Crystal record: RuFeNiSi (F-43m)

The starting structure is that of Co2FeSi (Fm-3m), with Co replaced by equal parts of Ru and Ni in one ordered arrangement.

Method
PBE: plane-wave DFT (Quantum ESPRESSO), gave the structure
PET-OMat-S: machine-learned potential, relaxed for itself
r2SCAN: meta-GGA DFT (GPAW), at the PBE geometry
PBEsol: plane-wave DFT (GPAW), relaxed for itself

Computing times, on virtual CPUs of a shared server
Method | k-points | One run
PBE (Quantum ESPRESSO) | 11×11×11 | not given
PBEsol (GPAW) | 11×11×11 | 3.1 min on 2 CPUs
r2SCAN (GPAW) | 11×11×11 | 5.1 min on 4 CPUs
PET-OMat-S | n/a | under 1 s on 1 CPU
One run is the wall time to compute the 4-atom cell from scratch, at fixed geometry with those k-points, plus any analysis of its bands, orbitals and charges, which differs between methods.

A machine-learned potential finds that this structure, once disturbed, distorts and gains at least 28 meV per atom. The density of states is a broadened average over interpolated bands, and can be 20% or more from the value at the Fermi level itself. The Fermi velocity is from interpolated bands, which at times puts it 10 to 20% too low. Bulk RuFeNiSi was computed with parallel spins. At its relaxed geometry under PBE, one antiparallel start ends within 15 meV per magnetic atom, so the true order is left open.

Structure
data_RuFeNiSi
_symmetry_space_group_name_H-M 'F-43m'
_symmetry_Int_Tables_number 216
_cell_length_a 5.799
_cell_length_b 5.799
_cell_length_c 5.799
_cell_angle_alpha 90
_cell_angle_beta 90
_cell_angle_gamma 90
loop_
_atom_site_label
_atom_site_fract_x
_atom_site_fract_y
_atom_site_fract_z
Si1 0 0 0.5
Fe1 0 0 0
Ni1 0.25 0.25 0.25
Ru1 0.25 0.25 0.75

Properties
Property | PBE | PET-OMat-S | r2SCAN | PBEsol
Formation energy (eV/atom) | −0.283 | −0.264 | n/a | −0.284
Spin moment per atom (μB) | 0.86 | n/a | 1.04 | 0.84
Volume per atom (Å³) | 12.19 | 12.11 | n/a | 11.80
Density of states at E_F (states/eV per atom) | 1.11 | n/a | 1.08 | 1.13
Mean Fermi velocity (10⁵ m/s) | 2.0 | n/a | 2.3 | 2.1

It has no band gap in PBE, and the states at the Fermi level are mainly Fe d and Ni d.

Stability
At 0 K, PET-OMat-S finds it unstable against strain.